Relaxed structures: NiSi

Biaxial strain was applied to NiSi in the (001) plane. Positive strain is tensile. The atoms and the rest of the lattice relaxed, so that the only stress is the imposed one.

NiSi (P213), -1.2% biaxial strain in the (001) plane, relaxed in PBEsol (VASP):
{"group": "P2_12_12_1", "cell": {"a": 4.415, "b": 4.415, "c": 4.55}, "sites": [["Ni", "4a", 0.1432, 0.1544, 0.1499], ["Si", "4a", 0.1492, 0.3423, 0.6533]]}

NiSi (P213), +1.2% biaxial strain in the (001) plane, relaxed in PBEsol (VASP):
{"group": "P2_12_12_1", "cell": {"a": 4.394, "b": 4.522, "c": 4.522}, "sites": [["Ni", "4a", 0.146, 0.1554, 0.1455], ["Si", "4a", 0.1519, 0.3421, 0.6505]]}

NiSi (P213), +2.4% biaxial strain in the (001) plane, relaxed in PBEsol (VASP):
{"group": "P2_12_12_1", "cell": {"a": 4.321, "b": 4.576, "c": 4.576}, "sites": [["Ni", "4a", 0.1384, 0.1672, 0.1448], ["Si", "4a", 0.1465, 0.3364, 0.6475]]}

NiSi (P213), +2.4% biaxial strain in the (001) plane, other dimensions held, relaxed in PBEsol (VASP):
{"group": "P2_12_12_1", "cell": {"a": 4.469, "b": 4.576, "c": 4.576}, "sites": [["Ni", "4a", 0.1452, 0.1535, 0.1452], ["Si", "4a", 0.1523, 0.3424, 0.6517]]}
